Relaxed structures: YCuSnS3

In YCuSnS3, every Y atom was replaced by Sc, La or Lu. Each began in the structure of YCuSnS3, and the atoms and the lattice relaxed within its symmetry.

YCuSnS3 (P21/m), relaxed in PBEsol (our DFT code):
{"group": "P2_1/m", "cell": {"a": 3.883, "b": 10.085, "c": 6.62, "beta": 106.65}, "sites": [["Cu", "2e", 0.4563, 0.75, 0.9422], ["S", "2e", 0.0706, 0.75, 0.1551], ["S", "4f", 0.3626, 0.5685, 0.7212], ["Sn", "2e", 0.3517, 0.25, 0.49], ["Y", "2a", 0, 0, 0]]}

ScCuSnS3 (P21/m), relaxed in SG4 (VASP):
{"group": "P2_1/m", "cell": {"a": 3.721, "b": 9.518, "c": 6.533, "beta": 106.42}, "sites": [["Cu", "2e", 0.4584, 0.75, 0.9358], ["S", "2e", 0.0713, 0.75, 0.1549], ["S", "4f", 0.3633, 0.5556, 0.7235], ["Sc", "2a", 0, 0, 0], ["Sn", "2e", 0.2906, 0.25, 0.491]]}

ScCuSnS3 (P21/m), relaxed in HSE06 (our DFT code):
{"group": "P2_1/m", "cell": {"a": 3.858, "b": 9.744, "c": 6.647, "beta": 105.76}, "sites": [["Cu", "2e", 0.4488, 0.75, 0.9442], ["S", "2e", 0.0593, 0.75, 0.1523], ["S", "4f", 0.3817, 0.5559, 0.7375], ["Sc", "2a", 0, 0, 0], ["Sn", "2e", 0.3975, 0.25, 0.4952]]}

LaCuSnS3 (P21/m), relaxed in SG4 (VASP):
{"group": "P2_1/m", "cell": {"a": 4.007, "b": 10.746, "c": 6.544, "beta": 107.78}, "sites": [["Cu", "2e", 0.4853, 0.75, 0.9414], ["La", "2a", 0, 0, 0], ["S", "2e", 0.0774, 0.75, 0.1514], ["S", "4f", 0.3592, 0.5819, 0.7105], ["Sn", "2e", 0.1414, 0.25, 0.4854]]}

LaCuSnS3 (P21/m), relaxed in r2SCAN (our DFT code) (doubtful: it relaxed to a cell whose proportions differ from the given one's by over 8%):
{"group": "P2_1/m", "cell": {"a": 4.383, "b": 10.937, "c": 6.471, "beta": 106.54}, "sites": [["Cu", "2e", 0.3468, 0.75, 0.9031], ["La", "2a", 0, 0, 0], ["S", "2e", 0.0928, 0.75, 0.1622], ["S", "4f", 0.3801, 0.5759, 0.7231], ["Sn", "2e", 0.4104, 0.25, 0.4926]]}

LaCuSnS3 (P21/m), relaxed in HSE06 (our DFT code) (doubtful: this method may have relaxed the cell to another structure than the given one):
{"group": "P2_1/m", "cell": {"a": 4.337, "b": 10.876, "c": 6.578, "beta": 106.29}, "sites": [["Cu", "2e", 0.3761, 0.75, 0.9231], ["La", "2a", 0, 0, 0], ["S", "2e", 0.0874, 0.75, 0.1664], ["S", "4f", 0.3819, 0.5763, 0.7274], ["Sn", "2e", 0.4166, 0.25, 0.492]]}

LuCuSnS3 (P21/m), relaxed in SG4 (VASP):
{"group": "P2_1/m", "cell": {"a": 3.807, "b": 9.84, "c": 6.568, "beta": 106.61}, "sites": [["Cu", "2e", 0.4564, 0.75, 0.9376], ["Lu", "2a", 0, 0, 0], ["S", "2e", 0.0713, 0.75, 0.1567], ["S", "4f", 0.3612, 0.5624, 0.7193], ["Sn", "2e", 0.3154, 0.25, 0.4889]]}

LuCuSnS3 (P21/m), relaxed in r2SCAN (our DFT code):
{"group": "P2_1/m", "cell": {"a": 3.941, "b": 10.053, "c": 6.696, "beta": 106.07}, "sites": [["Cu", "2e", 0.4529, 0.75, 0.9459], ["Lu", "2a", 0, 0, 0], ["S", "2e", 0.0634, 0.75, 0.1514], ["S", "4f", 0.3759, 0.5637, 0.7336], ["Sn", "2e", 0.4068, 0.25, 0.492]]}

LuCuSnS3 (P21/m), relaxed in HSE06 (our DFT code):
{"group": "P2_1/m", "cell": {"a": 3.968, "b": 10.078, "c": 6.695, "beta": 106.02}, "sites": [["Cu", "2e", 0.4536, 0.75, 0.9493], ["Lu", "2a", 0, 0, 0], ["S", "2e", 0.0645, 0.75, 0.1559], ["S", "4f", 0.3782, 0.5635, 0.7339], ["Sn", "2e", 0.4065, 0.25, 0.4914]]}

LaCuSnS3 (P21/m), held on the lattice of YCuSnS3, relaxed in PBEsol (our DFT code):
{"group": "P2_1/m", "cell": {"a": 3.883, "b": 10.085, "c": 6.62, "beta": 106.65}, "sites": [["Cu", "2e", 0.4727, 0.75, 0.9433], ["La", "2a", 0, 0, 0], ["S", "2e", 0.0834, 0.75, 0.1639], ["S", "4f", 0.3537, 0.5795, 0.7035], ["Sn", "2e", 0.2521, 0.25, 0.491]]}

LaCuSnS3 (P21/m), held on the lattice of YCuSnS3, relaxed in SG4 (VASP):
{"group": "P2_1/m", "cell": {"a": 3.856, "b": 10.046, "c": 6.58, "beta": 106.83}, "sites": [["Cu", "2e", 0.4705, 0.75, 0.9404], ["La", "2a", 0, 0, 0], ["S", "2e", 0.0826, 0.75, 0.1643], ["S", "4f", 0.3511, 0.5779, 0.7001], ["Sn", "2e", 0.2493, 0.25, 0.4908]]}

LaCuSnS3 (P21/m), held on the lattice of YCuSnS3, relaxed in r2SCAN (our DFT code):
{"group": "P2_1/m", "cell": {"a": 4.005, "b": 10.277, "c": 6.707, "beta": 106.36}, "sites": [["Cu", "2e", 0.4573, 0.75, 0.9448], ["La", "2a", 0, 0, 0], ["S", "2e", 0.082, 0.75, 0.161], ["S", "4f", 0.3604, 0.5785, 0.7123], ["Sn", "2e", 0.3662, 0.25, 0.4943]]}

LaCuSnS3 (P21/m), held on the lattice of YCuSnS3, relaxed in HSE06 (our DFT code):
{"group": "P2_1/m", "cell": {"a": 4.019, "b": 10.251, "c": 6.71, "beta": 106.22}, "sites": [["Cu", "2e", 0.4592, 0.75, 0.9491], ["La", "2a", 0, 0, 0], ["S", "2e", 0.0824, 0.75, 0.1659], ["S", "4f", 0.3631, 0.5772, 0.7146], ["Sn", "2e", 0.3672, 0.25, 0.4927]]}
